Relaxed structures: Ti3Ta3Al2C4

One point defect at a time was put into Ti3Ta3Al2C4: C vacancy (site 2 of 4); Al vacancy (next to 6 Al and 6 Ti); C interstitial. The perfect cell has 48 atoms. Its lattice was held, and the atoms relaxed.

A neutral C vacancy (site 2 of 4) in Ti3Ta3Al2C4 (P3m1), 48-atom cell, relaxed in r2SCAN:
{"group": "P3m1", "cell": {"a": 6.209, "c": 18.709}, "sites": [["Al", "1c", "2/3", "1/3", 0.2485], ["Al", "1c", "2/3", "1/3", 0.7499], ["Al", "3d", 0.1657, 0.3314, 0.7505], ["Al", "3d", 0.1665, 0.3329, 0.2473], ["C", "1a", 0, 0, 0.4312], ["C", "1b", "1/3", "2/3", 0.5729], ["C", "1b", "1/3", "2/3", 0.9295], ["C", "3d", 0, 0.5, 0.4312], ["C", "3d", 0.0011, 0.5005, 0.0702], ["C", "3d", 0.3328, 0.1664, 0.9285], ["C", "3d", 0.3335, 0.1668, 0.5729], ["Ta", "1b", "1/3", "2/3", 0.3675], ["Ta", "1c", "2/3", "1/3", 0.0007], ["Ta", "1c", "2/3", "1/3", 0.501], ["Ta", "3d", 0.1667, 0.3333, 0.5012], ["Ta", "3d", 0.1699, 0.3397, 0.9979], ["Ta", "3d", 0.3332, 0.1666, 0.3672], ["Ti", "1a", 0, 0, 0.6319], ["Ti", "1a", 0, 0, 0.8705], ["Ti", "1b", "1/3", "2/3", 0.1285], ["Ti", "3d", 0.0001, 0.5, 0.6316], ["Ti", "3d", 0.3424, 0.1712, 0.1308], ["Ti", "3d", 0.5012, 0.0025, 0.8698]]}

A neutral C vacancy (site 2 of 4) in Ti3Ta3Al2C4 (P3m1), 48-atom cell, relaxed in PBEsol:
{"group": "P3m1", "cell": {"a": 6.183, "c": 18.586}, "sites": [["Al", "1c", "2/3", "1/3", 0.248], ["Al", "1c", "2/3", "1/3", 0.75], ["Al", "3d", 0.1658, 0.3317, 0.7506], ["Al", "3d", 0.1662, 0.3324, 0.2469], ["C", "1a", 0, 0, 0.4313], ["C", "1b", "1/3", "2/3", 0.5733], ["C", "1b", "1/3", "2/3", 0.9292], ["C", "3d", 0.0001, 0.5, 0.4313], ["C", "3d", 0.0011, 0.5006, 0.0704], ["C", "3d", 0.3326, 0.1663, 0.9284], ["C", "3d", 0.3335, 0.1668, 0.5733], ["Ta", "1b", "1/3", "2/3", 0.3677], ["Ta", "1c", "2/3", "1/3", 0.0005], ["Ta", "1c", "2/3", "1/3", 0.5013], ["Ta", "3d", 0.1667, 0.3334, 0.5015], ["Ta", "3d", 0.1699, 0.3397, 0.9978], ["Ta", "3d", 0.3333, 0.1666, 0.3675], ["Ti", "1a", 0, 0, 0.6318], ["Ti", "1a", 0, 0, 0.8707], ["Ti", "1b", "1/3", "2/3", 0.1283], ["Ti", "3d", 0.0001, 0.5, 0.6315], ["Ti", "3d", 0.3417, 0.1708, 0.1303], ["Ti", "3d", 0.5012, 0.0024, 0.8699]]}

A neutral Al vacancy (next to 6 Al and 6 Ti) in Ti3Ta3Al2C4 (P3m1), 48-atom cell, relaxed in r2SCAN:
{"group": "P3m1", "cell": {"a": 6.209, "c": 18.709}, "sites": [["Al", "1a", 0, 0, 0.2479], ["Al", "3d", 0.5002, 0.0004, 0.2478], ["Al", "3d", 0.5072, 0.0143, 0.7504], ["C", "1b", "1/3", "2/3", 0.0699], ["C", "1b", "1/3", "2/3", 0.4319], ["C", "1c", "2/3", "1/3", 0.5751], ["C", "1c", "2/3", "1/3", 0.9267], ["C", "3d", 0.1667, 0.3334, 0.9259], ["C", "3d", 0.1669, 0.3339, 0.5749], ["C", "3d", 0.3332, 0.1666, 0.0694], ["C", "3d", 0.3332, 0.1666, 0.4325], ["Ta", "1a", 0, 0, 0.5025], ["Ta", "1a", 0, 0, 0.9984], ["Ta", "1c", "2/3", "1/3", 0.3685], ["Ta", "3d", 0.0014, 0.5007, 0.9983], ["Ta", "3d", 0.002, 0.501, 0.5026], ["Ta", "3d", 0.1666, 0.3331, 0.3682], ["Ti", "1b", "1/3", "2/3", 0.6336], ["Ti", "1b", "1/3", "2/3", 0.8679], ["Ti", "1c", "2/3", "1/3", 0.1278], ["Ti", "3d", 0.1667, 0.3333, 0.1279], ["Ti", "3d", 0.333, 0.1665, 0.6328], ["Ti", "3d", 0.3353, 0.1677, 0.8691]]}

A neutral Al vacancy (next to 6 Al and 6 Ti) in Ti3Ta3Al2C4 (P3m1), 48-atom cell, relaxed in PBEsol:
{"group": "P3m1", "cell": {"a": 6.183, "c": 18.586}, "sites": [["Al", "1a", 0, 0, 0.2474], ["Al", "3d", 0.5001, 0.0003, 0.2474], ["Al", "3d", 0.505, 0.01, 0.7505], ["C", "1b", "1/3", "2/3", 0.0697], ["C", "1b", "1/3", "2/3", 0.4321], ["C", "1c", "2/3", "1/3", 0.5755], ["C", "1c", "2/3", "1/3", 0.9264], ["C", "3d", 0.1667, 0.3333, 0.9258], ["C", "3d", 0.1668, 0.3336, 0.5753], ["C", "3d", 0.3332, 0.1666, 0.0693], ["C", "3d", 0.3332, 0.1666, 0.4326], ["Ta", "1a", 0, 0, 0.5029], ["Ta", "1a", 0, 0, 0.9981], ["Ta", "1c", "2/3", "1/3", 0.3688], ["Ta", "3d", 0.001, 0.5005, 0.9981], ["Ta", "3d", 0.0015, 0.5008, 0.5029], ["Ta", "3d", 0.1666, 0.3332, 0.3686], ["Ti", "1b", "1/3", "2/3", 0.6333], ["Ti", "1b", "1/3", "2/3", 0.8684], ["Ti", "1c", "2/3", "1/3", 0.1273], ["Ti", "3d", 0.1667, 0.3333, 0.1273], ["Ti", "3d", 0.3334, 0.1667, 0.6329], ["Ti", "3d", 0.3352, 0.1676, 0.8692]]}

A neutral C interstitial in Ti3Ta3Al2C4 (P3m1), 48-atom cell, relaxed in r2SCAN:
{"group": "P3m1", "cell": {"a": 6.209, "c": 18.709}, "sites": [["Al", "1c", "2/3", "1/3", 0.2488], ["Al", "1c", "2/3", "1/3", 0.7506], ["Al", "3d", 0.1507, 0.3014, 0.2477], ["Al", "3d", 0.1663, 0.3325, 0.7506], ["C", "1a", 0, 0, 0.069], ["C", "1a", 0, 0, 0.4322], ["C", "1b", "1/3", "2/3", 0.2459], ["C", "1b", "1/3", "2/3", 0.5733], ["C", "1b", "1/3", "2/3", 0.9282], ["C", "3d", 0.0028, 0.5014, 0.4311], ["C", "3d", 0.3331, 0.1666, 0.9282], ["C", "3d", 0.3333, 0.1666, 0.5731], ["C", "3d", 0.5002, 0.0003, 0.0708], ["Ta", "1b", "1/3", "2/3", 0.3601], ["Ta", "1c", "2/3", "1/3", 0.5023], ["Ta", "1c", "2/3", "1/3", 0.999], ["Ta", "3d", 0.1672, 0.3344, 0.5009], ["Ta", "3d", 0.1677, 0.3355, 0.9997], ["Ta", "3d", 0.3341, 0.167, 0.3692], ["Ti", "1a", 0, 0, 0.6312], ["Ti", "1a", 0, 0, 0.8704], ["Ti", "1b", "1/3", "2/3", 0.1367], ["Ti", "3d", 0.3322, 0.1661, 0.1269], ["Ti", "3d", 0.5, 0, 0.8701], ["Ti", "3d", 0.5001, 0.0002, 0.6316]]}

A neutral C interstitial in Ti3Ta3Al2C4 (P3m1), 48-atom cell, relaxed in PBEsol:
{"group": "P3m1", "cell": {"a": 6.183, "c": 18.586}, "sites": [["Al", "1c", "2/3", "1/3", 0.2482], ["Al", "1c", "2/3", "1/3", 0.7507], ["Al", "3d", 0.1502, 0.3005, 0.2473], ["Al", "3d", 0.1664, 0.3327, 0.7506], ["C", "1a", 0, 0, 0.0691], ["C", "1a", 0, 0, 0.4323], ["C", "1b", "1/3", "2/3", 0.2458], ["C", "1b", "1/3", "2/3", 0.5736], ["C", "1b", "1/3", "2/3", 0.9279], ["C", "3d", 0, 0.5, 0.0707], ["C", "3d", 0.0029, 0.5015, 0.4311], ["C", "3d", 0.3331, 0.1666, 0.928], ["C", "3d", 0.3332, 0.1666, 0.5735], ["Ta", "1b", "1/3", "2/3", 0.3609], ["Ta", "1c", "2/3", "1/3", 0.5024], ["Ta", "1c", "2/3", "1/3", 0.9988], ["Ta", "3d", 0.1671, 0.3343, 0.5013], ["Ta", "3d", 0.1676, 0.3352, 0.9996], ["Ta", "3d", 0.3341, 0.167, 0.3695], ["Ti", "1a", 0, 0, 0.6312], ["Ti", "1a", 0, 0, 0.8706], ["Ti", "1b", "1/3", "2/3", 0.1358], ["Ti", "3d", 0.3327, 0.1664, 0.1266], ["Ti", "3d", 0.5, 0, 0.8703], ["Ti", "3d", 0.5001, 0.0002, 0.6315]]}
